Ga5AlPBi5 (P3m1)

This crystal was derived from Ga5AlPAs5 (P3m1; itself made from GaAs by substitution) by replacing As by Bi.

The geometry is from r2SCAN (our DFT code, 500 eV cutoff) under symmetry constraints. Values from PBEsol (our DFT code) and the machine-learned potential PET-OMat-S follow a separate relaxation.

Computing times, on virtual CPUs of a shared AMD EPYC server
Method | k-points | One run
r2SCAN (our DFT code) | 7×7×1 | 55 s on 1 CPU
PBEsol (our DFT code) | 7×7×1 | 30 s on 1 CPU
HLE17 (VASP) | 7×7×1 | not given
r2SCAN+SOC (our DFT code) | 7×7×1 | 89 s on 2 CPUs
HSE06 (our DFT code) | 7×7×1 | 2 min on 4 CPUs
HISS+SOC (our DFT code) | 4×4×1 | 3.5 min on 6 CPUs
PET-OMat-S | n/a | under 1 s on 1 CPU
One run is the wall time to compute the 12-atom cell from scratch, at fixed geometry with those k-points, plus any analysis of its bands, orbitals and charges, which differs between methods.

The formation energy's elemental references include orthorhombic P.

The crystal is trigonal (P3m1). Its primitive cell in POSCAR format:
Ga5AlPBi5
1.0
4.3782 0 0
-2.1891 3.7916 0
0 0 21.703
Al P Ga Bi
1 1 5 5
Direct
0 0 0.5025
0 0 0.9577
0.6667 0.3333 0.3305
0 0 0.1586
0.6667 0.3333 0.6756
0.6667 0.3333 0.987
0 0 0.8478
0.6667 0.3333 0.1142
0 0 0.2855
0.6667 0.3333 0.4572
0 0 0.6299
0.6667 0.3333 0.8015

At 0 K, r2SCAN finds no imaginary vibration at the zone centre.

Property | r2SCAN | PBEsol | PET-OMat-S
Formation energy (eV/atom) | −0.012 | 0.071 | 0.046
Volume per atom (Å³) | 30.02 | 29.70 | 31.52
Bulk modulus (GPa) | n/a | 45 | 37
Shear modulus (GPa) | n/a | 21 | 21
Debye temperature from elasticity (K) | n/a | 187 | 189
Highest TO phonon at Γ (cm⁻¹) | 326 | 317 | 301

It has no band gap in r2SCAN. It has none in HSE06 either.